K6GaBAs4 (C2)

This crystal was modelled from Cs3BAs2 (C2/c) by replacing 50% of the B by Ga in an ordered pattern, then replacing Cs by K.

VASP relaxed the cell in HSE06, with PBE PAW potentials (B, K_sv, Ga_d, As), a 520 eV cutoff, Gaussian smearing of 0.02 eV, 25% exact exchange screened at 0.2 1/Å, and energies, forces and stresses corrected to twice the k-points along each axis by r2SCAN's change. A copy was also relaxed with r2SCAN (VASP).

Computing times, on virtual CPUs of a shared Intel Xeon server
Method | k-points | One run
HSE06 (VASP) | 2×2×2 | 5 min on 6 CPUs
r2SCAN (VASP) | 4×4×3 | 5.9 min on 2 CPUs
r2SCAN+D3(BJ) (VASP) | 4×4×3 | 7.3 min on 2 CPUs
M08-SO (VASP) | 2×2×2 | 3.2 min on 8 CPUs
One run is the wall time to compute the 12-atom cell from scratch, at fixed geometry with those k-points, plus any analysis of its bands, orbitals and charges, which differs between methods. Semilocal runs correct the energies, forces and stresses of HSE06 (VASP) for a coarse k-mesh, and a single run's time leaves them out.

The HSE06 k-mesh is coarse, which can put its gap about 0.05 eV off.

Property | HSE06 | r2SCAN
Band gap (eV) | 1.70 | 1.52
Formation energy (eV/atom) | −0.430 | −0.519
Volume per atom (Å³) | 35.02 | 34.17
Harmonic-mean electron mass (m_e) | 0.353 | 0.376

In HSE06 the gap is indirect; the valence edge is mainly As p; the conduction edge is mainly As s and K s. M08-SO typically makes a semiconductor's gap 1.7 eV too wide. The hybrid M08-SO in the program VASP disagrees on the band gap, giving 2.69 eV. LDA in the program VASP disagrees on the band gap, giving 0.88 eV. TASK in the program GPAW has no result, as it didn't converge within the allowed steps.

At 0 K, the machine-learned potential PET-MAD-S 1.6+D3(BJ) finds almost no stiffness against one strain.

{"space_group": "C2 (No. 5)", "abc_angstrom": [10.972, 9.36, 8.656], "angles": [90, 109.02, 90], "sites": [["Ga", "2a", 0, 0.7824, 0], ["B", "2b", 0, 0.2171, 0.5], ["As", "4c", 0.1315, 0.2204, 0.4049], ["As", "4c", 0.3334, 0.2712, 0.0949], ["K", "2a", 0, 0.1577, 0], ["K", "2b", 0, 0.8685, 0.5], ["K", "4c", 0.1832, 0.4551, 0.7281], ["K", "4c", 0.2119, 0.5405, 0.2424]]}